Computed properties of Sc2Ni3MnGe4 (P-4m2)

This crystal was modelled from Y2Ni3MnGe4 (P-4m2) by replacing Y by Sc.

Method
We optimised the atoms and lattice with plane-wave PBEsol in VASP, keeping the symmetry. For comparison we relaxed it with the machine-learned potential MACE-MPA-0 and r2SCAN (GPAW).

Computing times, on virtual CPUs of a shared Intel Xeon server
Method | k-points | One run
PBEsol (VASP) | 7×7×3 | not given
MS-PBEl (VASP) | 7×7×3 | not given
r2SCAN (GPAW) | 7×7×3 | 5.8 min on 8 CPUs
MACE-MPA-0 | n/a | under 1 s on 1 CPU
PBEsol+DMFT (w2dynamics) | 10×10×4 | not given
One run is the wall time to compute the 10-atom cell from scratch, at fixed geometry with those k-points, plus any analysis of its bands, orbitals and charges, which differs between methods. DMFT's k-points and times are for primitive cells, which can have fewer atoms, and one run covers its bands and all the iterations of its loop.

In a related crystal, the spin moment per atom still moved on a denser k-mesh. The formation energy's elemental references include antiferromagnetic fcc Mn. The density of states is a broadened average over interpolated bands, and can be 20% or more from the value at the Fermi level itself. The spins were started parallel, and another order may lie lower.

Structure
The crystal is tetragonal (P-4m2). Its primitive cell in POSCAR format:
Sc2Ni3MnGe4
1.0
-3.8156 0 0
0 -3.8156 0
0 0 10.1013
Mn Ni Ge Sc
1 3 4 2
Direct
0 0 0
0.5 0.5 0
0 0.5 0.6353
0.5 0 0.3647
0.5 0.5 0.5
0 0 0.5
0 0.5 0.8593
0.5 0 0.1407
0 0.5 0.2516
0.5 0 0.7484

Properties
Property | PBEsol | MACE-MPA-0 | r2SCAN
Formation energy (eV/atom) | −0.579 | −0.532 | n/a
Spin moment per atom (μB) | 0.19 | n/a | 0.37
Volume per atom (Å³) | 14.71 | 15.47 | n/a
Bulk modulus (GPa) | n/a | 116 | n/a
Density of states at E_F (states/eV per atom) | 0.58 | n/a | 0.46

It has no band gap in PBEsol, and the states at the Fermi level are mainly Mn d, Ni d and Sc d. Dynamical mean-field theory (PBEsol+DMFT in w2dynamics; U = 6 eV and J = 0.76 eV on Mn d; U = 8.5 eV and J = 0.93 eV on Ni d) describes the paramagnet at 600 K. Such results depend on U and J. The paramagnet is a bad metal, in which d electrons of Mn scatter too strongly to form quasiparticles, so it has no mass enhancement. It has unscreened d moments of up to 2.2 μB.

Stability
At 0 K, MACE-MPA-0 finds no imaginary vibration in a supercell of 40 atoms.